Crystal record: Pd3Mg3Al2 (Pmm2)

This crystal was derived from Pd3Cd3Al2 (Pmm2; itself made from Ag3Sn by substitution) by replacing Cd by Mg.

How was it computed?
VASP relaxed the cell in PBE, with PBE PAW potentials (Mg, Al, Pd), a 520 eV cutoff, Gaussian smearing of 0.1 eV. A copy was also relaxed with the machine-learned potential PET-OMat-S.

Computing times, on virtual CPUs of a shared Intel Xeon (Granite Rapids) server
Method | k-points | One run
PBE (VASP) | 8×6×7 | not given
r2SCAN (our DFT code) | 8×6×7 | 3.1 min on 1 CPU
PET-OMat-S | n/a | 1.5 s on 1 CPU
One run is the wall time to compute the 8-atom cell from scratch, at fixed geometry with those k-points, plus any analysis of its bands, orbitals and charges, which differs between methods.

A machine-learned potential finds that this structure, once disturbed, distorts and gains at least 78 meV per atom. The density of states is a broadened average over interpolated bands, and can be 20% or more from the value at the Fermi level itself.

Where are the atoms?
data_Pd3Mg3Al2
_symmetry_space_group_name_H-M 'Pmm2'
_symmetry_Int_Tables_number 25
_cell_length_a 4.323
_cell_length_b 5.936
_cell_length_c 5.139
_cell_angle_alpha 90
_cell_angle_beta 90
_cell_angle_gamma 90
loop_
_atom_site_label
_atom_site_fract_x
_atom_site_fract_y
_atom_site_fract_z
Al1 0 0 0.3332
Al2 0.5 0.5 0.6814
Pd1 0.5 0 0.6493
Pd2 0.5 0.2477 0.1677
Mg1 0 0.5 0.3254
Mg2 0 0.2373 0.8377

What is known of its stability?
At 0 K, PET-OMat-S finds almost no stiffness against one strain.

What does the calculation predict?
Formation energy (eV/atom): PBE gives −0.483, PET-OMat-S gives −0.476
Volume per atom (Å³): PBE gives 16.49, PET-OMat-S gives 16.51
Density of states at E_F (states/eV per atom): PBE gives 0.34

It has no band gap in PBE.